Relaxed structures: SbPO4

Sheets with different numbers of (001) layers were taken from layered SbPO4, stacked as in the bulk. Indices refer to the conventional cell of the ordered crystal (P21/m). Each sheet stands free in vacuum, and its atoms and in-plane lattice relaxed.

SbPO4 (P21/m), relaxed in r2SCAN+D3(BJ) (VASP):
{"group": "P2_1/m", "cell": {"a": 4.725, "b": 6.743, "c": 5.058, "beta": 95.06}, "sites": [["O", "2e", 0.172, 0.25, 0.6739], ["O", "2e", 0.3952, 0.75, 0.5514], ["O", "4f", 0.1765, 0.0697, 0.2296], ["P", "2e", 0.2776, 0.25, 0.3916], ["Sb", "2e", 0.2031, 0.75, 0.1713]]}

SbPO4 (P21/m), relaxed in PBE+D3(BJ) (GPAW):
{"group": "P2_1/m", "cell": {"a": 4.735, "b": 6.86, "c": 5.087, "beta": 95.62}, "sites": [["O", "2e", 0.186, 0.25, 0.6755], ["O", "2e", 0.3844, 0.75, 0.561], ["O", "4f", 0.1753, 0.0707, 0.2233], ["P", "2e", 0.2831, 0.25, 0.3869], ["Sb", "2e", 0.1943, 0.75, 0.174]]}

SbPO4 (P21/m), relaxed in PBE+D4 (CP2K):
{"group": "P2_1/m", "cell": {"a": 4.721, "b": 6.937, "c": 5.005, "beta": 96.39}, "sites": [["O", "2e", 0.2074, 0.25, 0.6805], ["O", "2e", 0.3803, 0.75, 0.5772], ["O", "4f", 0.1662, 0.075, 0.2175], ["P", "2e", 0.2874, 0.25, 0.3834], ["Sb", "2e", 0.1851, 0.75, 0.1637]]}

A sheet of SbPO4 (P21/m), 1 layer, relaxed in r2SCAN+D3(BJ) (VASP):
12
Lattice="6.6918 0 0 0 4.7833 0 0 0 16.3245" pbc="T T F"
Sb 1.673 3.925 6.587
O 3.786 4.066 6.808
O 6.252 4.066 6.808
O 1.673 1.004 7.297
P 5.019 3.683 7.591
O 5.019 2.154 7.894
O 1.673 3.157 8.431
P 1.673 1.628 8.733
O 5.019 4.307 9.027
O 0.44 1.245 9.516
O 2.906 1.245 9.516
Sb 5.019 1.386 9.738

A sheet of SbPO4 (P21/m), 1 layer, relaxed in PBE+D4 (CP2K):
12
Lattice="6.8669 0 0 0 4.7555 0 0 0 16.3245" pbc="T T F"
Sb 1.717 3.895 6.65
O 3.907 4.066 6.726
O 6.394 4.066 6.726
O 1.717 1.11 7.318
P 5.15 3.634 7.503
O 5.15 2.067 7.734
O 1.717 3.213 8.591
P 1.717 1.646 8.821
O 5.15 4.17 9.007
O 0.473 1.214 9.599
O 2.96 1.214 9.599
Sb 5.15 1.385 9.674

A sheet of SbPO4 (P21/m), 2 layers, relaxed in r2SCAN+D3(BJ) (VASP):
24
Lattice="6.7092 0 0 0 4.7575 0 0 0 21.3489" pbc="T T F"
Sb 1.677 3.966 6.524
O 3.793 4.099 6.756
O 6.271 4.099 6.756
O 1.677 1.076 7.234
P 5.032 3.722 7.544
O 5.032 2.2 7.853
O 1.677 3.213 8.383
P 1.677 1.684 8.67
O 5.032 4.36 8.97
O 0.463 1.283 9.475
O 2.892 1.283 9.475
Sb 5.032 1.446 9.734
Sb 1.677 4.361 11.615
O 3.817 4.524 11.874
O 6.246 4.524 11.874
O 1.677 1.447 12.379
P 5.032 4.123 12.679
O 5.032 2.594 12.966
O 1.677 3.608 13.496
P 1.677 2.085 13.805
O 5.032 4.732 14.115
O 0.439 1.708 14.593
O 2.916 1.708 14.593
Sb 5.032 1.841 14.825

A sheet of SbPO4 (P21/m), 2 layers, relaxed in PBE+D4 (CP2K):
24
Lattice="6.881 0 0 0 4.7402 0 0 0 21.3489" pbc="T T F"
Sb 1.72 3.93 6.581
O 3.912 4.061 6.688
O 6.409 4.061 6.688
O 1.72 1.173 7.247
P 5.161 3.638 7.48
O 5.161 2.085 7.732
O 1.72 3.259 8.544
P 1.72 1.693 8.745
O 5.161 4.203 8.966
O 0.503 1.235 9.55
O 2.938 1.235 9.55
Sb 5.161 1.4 9.716
Sb 1.72 4.386 11.633
O 3.943 4.551 11.799
O 6.378 4.551 11.799
O 1.72 1.583 12.382
P 5.161 4.093 12.604
O 5.161 2.527 12.805
O 1.72 3.701 13.617
P 1.72 2.148 13.869
O 5.161 4.613 14.102
O 0.471 1.725 14.661
O 2.969 1.725 14.661
Sb 5.161 1.856 14.768
